Relaxed structures: Ge3Bi2Te6

Hydrostatic pressure was applied to Ge3Bi2Te6. The atoms and the lattice relaxed at each pressure.

Ge3Bi2Te6 (R3m), relaxed in r2SCAN+rVV10 (our DFT code):
{"group": "R3m", "cell": {"a": 4.239, "c": 64.693}, "sites": [["Bi", "3a", 0, 0, 0.0008], ["Bi", "3a", 0, 0, 0.2687], ["Ge", "3a", 0, 0, 0.4512], ["Ge", "3a", 0, 0, 0.5405], ["Ge", "3a", 0, 0, 0.729], ["Te", "3a", 0, 0, 0.0839], ["Te", "3a", 0, 0, 0.1857], ["Te", "3a", 0, 0, 0.3624], ["Te", "3a", 0, 0, 0.6351], ["Te", "3a", 0, 0, 0.8059], ["Te", "3a", 0, 0, 0.9075]]}

Ge3Bi2Te6 (R3m), relaxed in rVV10 (our DFT code):
{"group": "R3m", "cell": {"a": 4.348, "c": 65.332}, "sites": [["Bi", "3a", 0, 0, 0.7317], ["Bi", "3a", 0, 0, 0.9996], ["Ge", "3a", 0, 0, 0.2706], ["Ge", "3a", 0, 0, 0.4608], ["Ge", "3a", 0, 0, 0.547], ["Te", "3a", 0, 0, 0.0927], ["Te", "3a", 0, 0, 0.1922], ["Te", "3a", 0, 0, 0.3653], ["Te", "3a", 0, 0, 0.6383], ["Te", "3a", 0, 0, 0.8156], ["Te", "3a", 0, 0, 0.9155]]}

Ge3Bi2Te6 (R3m), relaxed in optPBE-vdW (VASP):
{"group": "R3m", "cell": {"a": 4.327, "c": 66.058}, "sites": [["Bi", "3a", 0, 0, 0.7311], ["Bi", "3a", 0, 0, 0.9998], ["Ge", "3a", 0, 0, 0.2711], ["Ge", "3a", 0, 0, 0.4599], ["Ge", "3a", 0, 0, 0.5477], ["Te", "3a", 0, 0, 0.0917], ["Te", "3a", 0, 0, 0.1932], ["Te", "3a", 0, 0, 0.3651], ["Te", "3a", 0, 0, 0.6388], ["Te", "3a", 0, 0, 0.8146], ["Te", "3a", 0, 0, 0.9163]]}

Ge3Bi2Te6 (R3m), at 2 GPa, relaxed in r2SCAN+rVV10 (our DFT code):
{"group": "R3m", "cell": {"a": 4.189, "c": 62.849}, "sites": [["Bi", "3a", 0, 0, 0.7323], ["Bi", "3a", 0, 0, 0.9986], ["Ge", "3a", 0, 0, 0.2704], ["Ge", "3a", 0, 0, 0.4606], ["Ge", "3a", 0, 0, 0.5483], ["Te", "3a", 0, 0, 0.0945], ["Te", "3a", 0, 0, 0.1929], ["Te", "3a", 0, 0, 0.3651], ["Te", "3a", 0, 0, 0.6359], ["Te", "3a", 0, 0, 0.816], ["Te", "3a", 0, 0, 0.9146]]}

Ge3Bi2Te6 (R3m), at 2 GPa, relaxed in rVV10 (our DFT code):
{"group": "R3m", "cell": {"a": 4.29, "c": 63.582}, "sites": [["Bi", "3a", 0, 0, 0.0009], ["Bi", "3a", 0, 0, 0.2676], ["Ge", "3a", 0, 0, 0.4529], ["Ge", "3a", 0, 0, 0.5387], ["Ge", "3a", 0, 0, 0.7297], ["Te", "3a", 0, 0, 0.0855], ["Te", "3a", 0, 0, 0.1833], ["Te", "3a", 0, 0, 0.3633], ["Te", "3a", 0, 0, 0.6347], ["Te", "3a", 0, 0, 0.8083], ["Te", "3a", 0, 0, 0.9057]]}

Ge3Bi2Te6 (R3m), at 2 GPa, relaxed in optPBE-vdW (VASP):
{"group": "R3m", "cell": {"a": 4.269, "c": 63.734}, "sites": [["Bi", "3a", 0, 0, 0.0009], ["Bi", "3a", 0, 0, 0.2678], ["Ge", "3a", 0, 0, 0.4525], ["Ge", "3a", 0, 0, 0.5391], ["Ge", "3a", 0, 0, 0.7296], ["Te", "3a", 0, 0, 0.0853], ["Te", "3a", 0, 0, 0.1837], ["Te", "3a", 0, 0, 0.3632], ["Te", "3a", 0, 0, 0.6348], ["Te", "3a", 0, 0, 0.8079], ["Te", "3a", 0, 0, 0.9059]]}

Ge3Bi2Te6 (R3m), at 4 GPa, relaxed in r2SCAN+rVV10 (our DFT code):
{"group": "R3m", "cell": {"a": 4.139, "c": 61.854}, "sites": [["Bi", "3a", 0, 0, 0.7328], ["Bi", "3a", 0, 0, 0.9983], ["Ge", "3a", 0, 0, 0.2701], ["Ge", "3a", 0, 0, 0.4611], ["Ge", "3a", 0, 0, 0.5481], ["Te", "3a", 0, 0, 0.0958], ["Te", "3a", 0, 0, 0.1923], ["Te", "3a", 0, 0, 0.3652], ["Te", "3a", 0, 0, 0.6348], ["Te", "3a", 0, 0, 0.817], ["Te", "3a", 0, 0, 0.9138]]}

Ge3Bi2Te6 (R3m), at 4 GPa, relaxed in rVV10 (our DFT code):
{"group": "R3m", "cell": {"a": 4.235, "c": 62.547}, "sites": [["Bi", "3a", 0, 0, 0.7328], ["Bi", "3a", 0, 0, 0.9988], ["Ge", "3a", 0, 0, 0.27], ["Ge", "3a", 0, 0, 0.4615], ["Ge", "3a", 0, 0, 0.5472], ["Te", "3a", 0, 0, 0.0954], ["Te", "3a", 0, 0, 0.1914], ["Te", "3a", 0, 0, 0.3654], ["Te", "3a", 0, 0, 0.6357], ["Te", "3a", 0, 0, 0.8174], ["Te", "3a", 0, 0, 0.9137]]}

Ge3Bi2Te6 (R3m), at 4 GPa, relaxed in optPBE-vdW (VASP):
{"group": "R3m", "cell": {"a": 4.211, "c": 62.595}, "sites": [["Bi", "3a", 0, 0, 0.7327], ["Bi", "3a", 0, 0, 0.9987], ["Ge", "3a", 0, 0, 0.2701], ["Ge", "3a", 0, 0, 0.4613], ["Ge", "3a", 0, 0, 0.5476], ["Te", "3a", 0, 0, 0.0954], ["Te", "3a", 0, 0, 0.1916], ["Te", "3a", 0, 0, 0.3653], ["Te", "3a", 0, 0, 0.6355], ["Te", "3a", 0, 0, 0.8172], ["Te", "3a", 0, 0, 0.9138]]}

Ge3Bi2Te6 (R3m), at 6 GPa, relaxed in r2SCAN+rVV10 (our DFT code):
{"group": "R3m", "cell": {"a": 4.09, "c": 61.287}, "sites": [["Bi", "3a", 0, 0, 0.7331], ["Bi", "3a", 0, 0, 0.9981], ["Ge", "3a", 0, 0, 0.2699], ["Ge", "3a", 0, 0, 0.4615], ["Ge", "3a", 0, 0, 0.5481], ["Te", "3a", 0, 0, 0.0967], ["Te", "3a", 0, 0, 0.1919], ["Te", "3a", 0, 0, 0.3653], ["Te", "3a", 0, 0, 0.634], ["Te", "3a", 0, 0, 0.8177], ["Te", "3a", 0, 0, 0.9131]]}

Ge3Bi2Te6 (R3m), at 6 GPa, relaxed in rVV10 (our DFT code):
{"group": "R3m", "cell": {"a": 4.18, "c": 61.955}, "sites": [["Bi", "3a", 0, 0, 0.0015], ["Bi", "3a", 0, 0, 0.267], ["Ge", "3a", 0, 0, 0.4526], ["Ge", "3a", 0, 0, 0.5383], ["Ge", "3a", 0, 0, 0.7301], ["Te", "3a", 0, 0, 0.0869], ["Te", "3a", 0, 0, 0.182], ["Te", "3a", 0, 0, 0.3652], ["Te", "3a", 0, 0, 0.6346], ["Te", "3a", 0, 0, 0.8089], ["Te", "3a", 0, 0, 0.9037]]}

Ge3Bi2Te6 (R3m), at 6 GPa, relaxed in optPBE-vdW (VASP):
{"group": "R3m", "cell": {"a": 4.155, "c": 61.943}, "sites": [["Bi", "3a", 0, 0, 0.0016], ["Bi", "3a", 0, 0, 0.267], ["Ge", "3a", 0, 0, 0.4523], ["Ge", "3a", 0, 0, 0.5384], ["Ge", "3a", 0, 0, 0.7301], ["Te", "3a", 0, 0, 0.0869], ["Te", "3a", 0, 0, 0.1821], ["Te", "3a", 0, 0, 0.3655], ["Te", "3a", 0, 0, 0.6347], ["Te", "3a", 0, 0, 0.8087], ["Te", "3a", 0, 0, 0.9036]]}
